Computed properties of Sr2MoWO8 (I-4m2)

Sr2MoWO8 was modelled from BaWO4 (I41/amd) by replacing Ba by Sr, then replacing 50% of the W by Mo in an ordered pattern.

Method
The geometry is from HSE06 (VASP, 520 eV cutoff) under symmetry constraints. Single-point runs followed with rSCAN (VASP). Values from r2SCAN (VASP) and the machine-learned potential MACE-MPA-0 follow a separate relaxation.

Computing times, on virtual CPUs of a shared Intel Xeon server
Method | k-points | One run
HSE06 (VASP) | 3×3×3 | 8.8 min on 16 CPUs
r2SCAN (VASP) | 5×5×5 | 5.2 min on 1 CPU
rSCAN (VASP) | 5×5×5 | 6.3 min on 1 CPU
MS0 (VASP) | 5×5×5 | 3.2 min on 2 CPUs
HSE12s (VASP) | 3×3×3 | 7.6 min on 16 CPUs
HSE06+BSE (VASP) | 4×4×4 | 14 min on 16 CPUs
MACE-MPA-0 | n/a | under 1 s on 1 CPU
One run is the wall time to compute the 12-atom cell from scratch, at fixed geometry with those k-points, plus any analysis of its bands, orbitals and charges, which differs between methods. Semilocal runs correct the energies, forces and stresses of HSE06 (VASP) for a coarse k-mesh, and a single run's time leaves them out. The time of a method with +BSE in its name includes its semilocal bands and screening, but not the run whose gap it borrows.

Spin-orbit coupling is left out of the properties listed below, though the crystal holds W. The HSE06 k-mesh is coarse, which can put its gap about 0.05 eV off.

Properties
Property | Method and value
Band gap (eV) | HSE06 gives 5.77, r2SCAN gives 4.53, rSCAN gives 4.64
Formation energy (eV/atom) | HSE06 gives −2.631, r2SCAN gives −2.806
Volume per atom (Å³) | HSE06 gives 17.02, r2SCAN gives 16.93, MACE-MPA-0 gives 17.62
Bulk modulus (GPa) | MACE-MPA-0 gives 60
Harmonic-mean electron mass (m_e) | r2SCAN gives 1.346

In HSE06 the gap is direct; the valence edge is mainly O p. Excitons were added by the Bethe-Salpeter equation (HSE06+BSE, in VASP), on PBEsol bands moved rigidly to the gap of HSE06. In tests, such excitons' binding energies lay up to 35% above those of published calculations. The ions are held still. In a polar crystal their screening weakens the real binding, at times severalfold if it is well under 1 eV. The equation's k-mesh and limited bands can put its refractive index 5% off, or 10% near the absorption edge. HSE06's gap is often 1 to 3 eV too narrow in a wide-gap crystal, and about 1 eV in a thin film, which puts the excitons too low by as much, and an index up to 15% too high. In HSE06+BSE, the lowest direct exciton's binding energy is 2.34 eV, the lowest bright exciton's energy is 3.74 eV and the mean refractive index at 589 nm is 1.84. The binding energy counts from the smallest direct gap, and that exciton is dark or weak.

Stability
At 0 K, MACE-MPA-0 finds no imaginary vibration at the zone centre.

Structure
The crystal is tetragonal (I-4m2). Its primitive cell in extended XYZ format, in Å:
12
Lattice="-3.8543 3.8543 3.4372 3.8543 -3.8543 3.4372 3.8543 3.8543 -3.4372" pbc="T T T"
O 3.854 2.468 -1.08
O 3.854 1.4 2.815
O 5.254 0 0.622
O 2.468 3.854 1.08
O 0 1.387 2.357
O 3.854 -1.4 2.815
O 2.454 0 0.622
O 1.387 0 4.518
Sr 0 3.854 1.719
Sr 0 0 0
Mo 0 0 3.437
W 3.854 0 1.719

Sr has 8 O at 2.53 to 2.73 Å; Mo has 4 O at 1.76 Å; W has 4 O at 1.78 Å.